Relaxed structures: Bi2O2Se

A uniaxial stress strained Bi2O2Se along [001]. Positive strain is tensile. The atoms and the rest of the lattice relaxed, so that the only stress is the imposed one.

Bi2O2Se (I4/mmm), +3% uniaxial strain along [001], relaxed in PBEsol (VASP):
{"group": "I4/mmm", "cell": {"a": 3.853, "c": 12.512}, "sites": [["Bi", "4e", 0, 0, 0.3532], ["O", "4d", 0, 0.5, 0.25], ["Se", "2a", 0, 0, 0]]}

Bi2O2Se (I4/mmm), +4.5% uniaxial strain along [001], relaxed in PBEsol (VASP):
{"group": "I4/mmm", "cell": {"a": 3.843, "c": 12.695}, "sites": [["Bi", "4e", 0, 0, 0.3525], ["O", "4d", 0, 0.5, 0.25], ["Se", "2a", 0, 0, 0]]}

Bi2O2Se (I4/mmm), +4.5% uniaxial strain along [001], other dimensions held, relaxed in PBEsol (VASP):
{"group": "I4/mmm", "cell": {"a": 3.874, "c": 12.695}, "sites": [["Bi", "4e", 0, 0, 0.3519], ["O", "4d", 0, 0.5, 0.25], ["Se", "2a", 0, 0, 0]]}
